Relaxed structures: Pt3Ag4

In Pt3Ag4, one Ag atom in 16 (site 1 of 2) was replaced by Mg or Au. All runs used one cell of 28 atoms, in which the atoms and the lattice relaxed.

Pt3Ag4 (R3), relaxed in r2SCAN (our DFT code):
{"group": "R3", "cell": {"a": 7.521, "c": 6.972}, "sites": [["Ag", "3a", 0, 0, 0.6705], ["Ag", "9b", 0.0501, 0.2409, 0.3335], ["Pt", "9b", 0.14, 0.7058, 0.6666]]}

Pt3Ag4 (R3), relaxed in PBEsol (our DFT code):
{"group": "R3", "cell": {"a": 7.451, "c": 6.906}, "sites": [["Ag", "3a", 0, 0, 0.6698], ["Ag", "9b", 0.0498, 0.2406, 0.3337], ["Pt", "9b", 0.1406, 0.7068, 0.6667]]}

Pt3Ag4 (R3), relaxed in vdW-DF3-opt2 (Quantum ESPRESSO):
{"group": "R3", "cell": {"a": 7.511, "c": 6.963}, "sites": [["Ag", "3a", 0, 0, 0.6698], ["Ag", "9b", 0.0498, 0.2406, 0.3337], ["Pt", "9b", 0.1405, 0.7067, 0.6666]]}

Pt3Ag4 (R3), relaxed in HSE06 (our DFT code):
{"group": "R3", "cell": {"a": 7.535, "c": 6.991}, "sites": [["Ag", "3a", 0, 0, 0.6718], ["Ag", "9b", 0.05, 0.241, 0.333], ["Pt", "9b", 0.1404, 0.7063, 0.6667]]}

Mg substituting for Ag (site 1 of 2) in Pt3Ag4 (R3), 1 in 16, relaxed in r2SCAN (our DFT code):
{"group": "R3", "cell": {"a": 7.514, "c": 27.918}, "sites": [["Ag", "3a", 0, 0, 0.332], ["Ag", "3a", 0, 0, 0.5825], ["Ag", "3a", 0, 0, 0.8317], ["Ag", "9b", 0.141, 0.4272, 0.0836], ["Ag", "9b", 0.1428, 0.4269, 0.8332], ["Ag", "9b", 0.1431, 0.4264, 0.5835], ["Ag", "9b", 0.1432, 0.4263, 0.3338], ["Mg", "3a", 0, 0, 0.0785], ["Pt", "9b", 0.0392, 0.8061, 0.5001], ["Pt", "9b", 0.0399, 0.8069, 0.0005], ["Pt", "9b", 0.0409, 0.808, 0.2497], ["Pt", "9b", 0.0445, 0.8036, 0.7504]]}

Mg substituting for Ag (site 1 of 2) in Pt3Ag4 (R3), 1 in 16, relaxed in PBEsol (our DFT code):
{"group": "R3", "cell": {"a": 7.449, "c": 27.643}, "sites": [["Ag", "3a", 0, 0, 0.1679], ["Ag", "3a", 0, 0, 0.4174], ["Ag", "3a", 0, 0, 0.6677], ["Ag", "9b", 0.0478, 0.2397, 0.5832], ["Ag", "9b", 0.0492, 0.2399, 0.8334], ["Ag", "9b", 0.0497, 0.2401, 0.333], ["Ag", "9b", 0.0498, 0.2401, 0.0832], ["Mg", "3a", 0, 0, 0.9201], ["Pt", "9b", 0.1385, 0.7102, 0.9164], ["Pt", "9b", 0.1401, 0.7068, 0.1667], ["Pt", "9b", 0.1409, 0.7073, 0.6663], ["Pt", "9b", 0.1417, 0.7083, 0.4169]]}

Mg substituting for Ag (site 1 of 2) in Pt3Ag4 (R3), 1 in 16, relaxed in vdW-DF3-opt2 (Quantum ESPRESSO):
{"group": "R3", "cell": {"a": 7.505, "c": 27.877}, "sites": [["Ag", "3a", 0, 0, 0.3323], ["Ag", "3a", 0, 0, 0.5827], ["Ag", "3a", 0, 0, 0.832], ["Ag", "9b", 0.1413, 0.427, 0.0835], ["Ag", "9b", 0.1428, 0.4272, 0.8332], ["Ag", "9b", 0.143, 0.4266, 0.5835], ["Ag", "9b", 0.1431, 0.4265, 0.3337], ["Mg", "3a", 0, 0, 0.0794], ["Pt", "9b", 0.0402, 0.8067, 0.5], ["Pt", "9b", 0.0406, 0.8075, 0.0004], ["Pt", "9b", 0.0416, 0.8083, 0.2497], ["Pt", "9b", 0.0443, 0.8047, 0.7503]]}

Mg substituting for Ag (site 1 of 2) in Pt3Ag4 (R3), 1 in 16, relaxed in HSE06 (our DFT code):
{"group": "R3", "cell": {"a": 7.525, "c": 28.014}, "sites": [["Ag", "3a", 0, 0, 0.1685], ["Ag", "3a", 0, 0, 0.4178], ["Ag", "3a", 0, 0, 0.6683], ["Ag", "9b", 0.0474, 0.2397, 0.5829], ["Ag", "9b", 0.0491, 0.2399, 0.8333], ["Ag", "9b", 0.0499, 0.2404, 0.083], ["Ag", "9b", 0.0501, 0.2405, 0.3327], ["Mg", "3a", 0, 0, 0.9222], ["Pt", "9b", 0.1375, 0.7115, 0.9163], ["Pt", "9b", 0.1399, 0.7065, 0.1666], ["Pt", "9b", 0.1408, 0.7072, 0.6662], ["Pt", "9b", 0.1417, 0.7081, 0.4171]]}

Au substituting for Ag (site 1 of 2) in Pt3Ag4 (R3), 1 in 16, relaxed in r2SCAN (our DFT code):
{"group": "R3", "cell": {"a": 7.521, "c": 27.907}, "sites": [["Ag", "3a", 0, 0, 0.3325], ["Ag", "3a", 0, 0, 0.5827], ["Ag", "3a", 0, 0, 0.8325], ["Ag", "9b", 0.1422, 0.4256, 0.5832], ["Ag", "9b", 0.1428, 0.4259, 0.3333], ["Ag", "9b", 0.143, 0.4265, 0.8332], ["Ag", "9b", 0.1433, 0.4272, 0.0835], ["Au", "3a", 0, 0, 0.081], ["Pt", "9b", 0.0387, 0.8065, 0.2501], ["Pt", "9b", 0.0396, 0.8073, 0.5004], ["Pt", "9b", 0.04, 0.8061, 0.9996], ["Pt", "9b", 0.0406, 0.808, 0.7502]]}

Au substituting for Ag (site 1 of 2) in Pt3Ag4 (R3), 1 in 16, relaxed in PBEsol (our DFT code):
{"group": "R3", "cell": {"a": 7.452, "c": 27.644}, "sites": [["Ag", "3a", 0, 0, 0.3326], ["Ag", "3a", 0, 0, 0.5828], ["Ag", "3a", 0, 0, 0.8327], ["Ag", "9b", 0.1423, 0.426, 0.5832], ["Ag", "9b", 0.1428, 0.4266, 0.8332], ["Ag", "9b", 0.1428, 0.4262, 0.3333], ["Ag", "9b", 0.1432, 0.4274, 0.0834], ["Au", "3a", 0, 0, 0.0815], ["Pt", "9b", 0.0398, 0.8072, 0.2501], ["Pt", "9b", 0.0406, 0.8078, 0.5003], ["Pt", "9b", 0.0408, 0.8068, 0.9996], ["Pt", "9b", 0.0414, 0.8084, 0.7501]]}

Au substituting for Ag (site 1 of 2) in Pt3Ag4 (R3), 1 in 16, relaxed in vdW-DF3-opt2 (Quantum ESPRESSO):
{"group": "R3", "cell": {"a": 7.512, "c": 27.876}, "sites": [["Ag", "3a", 0, 0, 0.1674], ["Ag", "3a", 0, 0, 0.4172], ["Ag", "3a", 0, 0, 0.6674], ["Ag", "9b", 0.0491, 0.2392, 0.5833], ["Ag", "9b", 0.0496, 0.2401, 0.8335], ["Ag", "9b", 0.0496, 0.2407, 0.0835], ["Ag", "9b", 0.05, 0.2405, 0.3334], ["Au", "3a", 0, 0, 0.9185], ["Pt", "9b", 0.14, 0.7074, 0.667], ["Pt", "9b", 0.1404, 0.7064, 0.4166], ["Pt", "9b", 0.141, 0.7071, 0.1663], ["Pt", "9b", 0.1416, 0.7079, 0.9165]]}

Au substituting for Ag (site 1 of 2) in Pt3Ag4 (R3), 1 in 16, relaxed in HSE06 (our DFT code):
{"group": "R3", "cell": {"a": 7.533, "c": 27.979}, "sites": [["Ag", "3a", 0, 0, 0.3323], ["Ag", "3a", 0, 0, 0.5824], ["Ag", "3a", 0, 0, 0.8321], ["Ag", "9b", 0.1419, 0.4255, 0.5833], ["Ag", "9b", 0.1425, 0.4257, 0.3335], ["Ag", "9b", 0.1429, 0.4269, 0.0837], ["Ag", "9b", 0.143, 0.4266, 0.8332], ["Au", "3a", 0, 0, 0.0807], ["Pt", "9b", 0.0391, 0.8069, 0.2501], ["Pt", "9b", 0.0401, 0.8076, 0.5004], ["Pt", "9b", 0.0405, 0.8066, 0.9996], ["Pt", "9b", 0.0415, 0.8083, 0.7501]]}
